Crystal record: Sc4TaS2 (Cmcm)

This crystal was derived from Sc4SbS2 (Cmcm) by replacing Sb by Ta.

Our DFT code relaxed the cell in r2SCAN, with our DFT code's soft PAW datasets, plane waves to 500 eV, Gaussian smearing of 0.1 eV. A copy was also relaxed with the hybrid HSE06 (our DFT code) and PBEsol (our DFT code).

Computing times, on virtual CPUs of a shared AMD EPYC server
Method | k-points | One run
r2SCAN (our DFT code) | 8×8×3 | 93 s on 1 CPU
PBEsol (our DFT code) | 8×8×3 | 62 s on 1 CPU
TPSS (VASP) | 8×8×3 | not given
OFR2 (VASP) | 8×8×3 | not given
HSE06 (our DFT code) | 8×8×3 | 62 s on 8 CPUs
One run is the wall time to compute the 14-atom cell from scratch, at fixed geometry with those k-points, plus any analysis of its bands, orbitals and charges, which differs between methods.

A machine-learned potential finds that this structure, once disturbed, distorts and gains at least 35 meV per atom. The formation energy's elemental references include the S8 molecule. HSE06 tends to make a metal's bands too wide and its moments too large, so a GGA is often nearer to measurement. The density of states is a broadened average over interpolated bands, and can be 20% or more from the value at the Fermi level itself.

The crystal is orthorhombic (Cmcm). Its primitive cell in POSCAR format:
Sc4TaS2
1.0
5.5964 3.5727 0
-6.633 -0.2968 0
0 0 12.8946
S Sc Ta
4 8 2
Direct
0.6385 0.3615 0.059
0.3615 0.6385 0.941
0.3615 0.6385 0.559
0.6385 0.3615 0.441
0 0 0
0 0 0.5
0.5866 0.4134 0.25
0.4134 0.5866 0.75
0.7208 0.2792 0.619
0.2792 0.7208 0.381
0.2792 0.7208 0.119
0.7208 0.2792 0.881
0.9079 0.0921 0.25
0.0921 0.9079 0.75

Property | Method and value
Formation energy (eV/atom) | r2SCAN gives −0.984, HSE06 gives −0.946, PBEsol gives −0.911
Volume per atom (Å³) | r2SCAN gives 20.30, HSE06 gives 20.28, PBEsol gives 19.53
Bulk modulus (GPa) | r2SCAN gives 89, PBEsol gives 91
Density of states within 0.4 eV of E_F (states/eV per atom) | r2SCAN gives 0.78, HSE06 gives 0.49, PBEsol gives 0.89
Shear modulus (GPa) | r2SCAN gives 43, PBEsol gives 40

It has no band gap in r2SCAN, and the states at the Fermi level are mainly Sc d and Ta d. It has none in HSE06 either.

At 0 K, PBEsol finds it unstable, with imaginary vibration at the zone centre (down to 68i cm⁻¹).